Computed properties of CsKRuF6 (F-43m)

This crystal was modelled from CsKMoF6 (F-43m; itself made from Cs2MoCl6 by substitution) by replacing Mo by Ru.

VASP relaxed the cell in LDA, with PBE PAW potentials (F, K_sv, Ru_pv, Cs_sv), a 520 eV cutoff, Gaussian smearing of 0.1 eV. A copy was also relaxed with the machine-learned potential CHGNet 0.3.0.

Computing times, on virtual CPUs of a shared server
Method | k-points | One run
LDA (VASP) | 6×6×6 | 3.5 min on 1 CPU
CHGNet 0.3.0 | n/a | under 1 s on 1 CPU
One run is the wall time to compute the 9-atom cell from scratch, at fixed geometry with those k-points, plus any analysis of its bands, orbitals and charges, which differs between methods.

LDA often misses the gap of magnetic compounds like this one. Bulk CsKRuF6 was computed with parallel spins. At its relaxed geometry under LDA, one antiparallel start ends within 15 meV per magnetic atom, so the true order is left open.

The crystal is cubic (F-43m). Its primitive cell in POSCAR format:
CsKRuF6
1.0
0 0 -5.9281
0 5.1339 -2.964
4.8402 1.7113 -2.964
F K Ru Cs
6 1 1 1
Direct
0.7719 0.7719 0.2281
0.2281 0.7719 0.7719
0.2281 0.7719 0.2281
0.2281 0.2281 0.7719
0.7719 0.2281 0.2281
0.7719 0.2281 0.7719
0.75 0.75 0.75
0 0 0
0.25 0.25 0.25

Ru has 6 F at 1.91 Å.

Property | LDA | CHGNet 0.3.0
Formation energy (eV/atom) | −2.492 | n/a
Spin moment per atom (μB) | 0.22 | n/a
Volume per atom (Å³) | 16.37 | 18.99

It has no band gap in LDA. Local-orbital PBE in the program CP2K disagrees on the volume per atom, giving 20.47 Å³.

At 0 K, CHGNet 0.3.0 finds it unstable, with imaginary vibration at the zone centre (down to 37i cm⁻¹).